Trigonal Zn2Ni3O5 from first principles

This crystal was modelled from Co2Ni3O5 (R-3m; itself made from NiO by substitution) by replacing Co by Zn.

How was it computed?
VASP relaxed the cell in PBE, with PBE PAW potentials (O, Ni, Zn), a 520 eV cutoff, Gaussian smearing of 0.1 eV. That geometry also served for LAK (VASP). A copy was also relaxed with the machine-learned potential PET-OMat-S.

Computing times, on virtual CPUs of a shared server
Method | k-points | One run
PBE (VASP) | 11×11×11 | 3 min on 12 CPUs
LAK (VASP) | 11×11×11 | 12 min on 16 CPUs
PET-OMat-S | n/a | under 1 s on 1 CPU
One run is the wall time to compute the 10-atom cell from scratch, at fixed geometry with those k-points, plus any analysis of its bands, orbitals and charges, which differs between methods.

The spins were started parallel, and another order may lie lower.

What does the calculation predict?
Property | Method and value
Band gap (eV) | PBE gives 0.00, LAK gives 1.59
Formation energy (eV/atom) | PBE gives −0.817
Spin moment per atom (μB) | PBE gives 0.39, LAK gives 0.60
Volume per atom (Å³) | PBE gives 9.58, PET-OMat-S gives 9.72
Bulk modulus (GPa) | PET-OMat-S gives 181

It has no band gap in PBE. In Quantum ESPRESSO, PBE converged to another spin state.

What is known of its stability?
At 0 K, PET-OMat-S finds no imaginary vibration in a supercell of 40 atoms.

Where are the atoms?
data_Zn2Ni3O5
_symmetry_space_group_name_H-M 'R-3m'
_symmetry_Int_Tables_number 166
_cell_length_a 3.012
_cell_length_b 3.012
_cell_length_c 36.599
_cell_angle_alpha 90
_cell_angle_beta 90
_cell_angle_gamma 120
loop_
_atom_site_label
_atom_site_fract_x
_atom_site_fract_y
_atom_site_fract_z
O1 0 0 0.0973
O2 0 0 0.3012
O3 0 0 0.5
Zn1 0 0 0.2014
Ni1 0 0 0.3977
Ni2 0 0 0

Zn has 6 O at 2.15 Å; Ni has 6 O at 2.10 to 2.12 Å.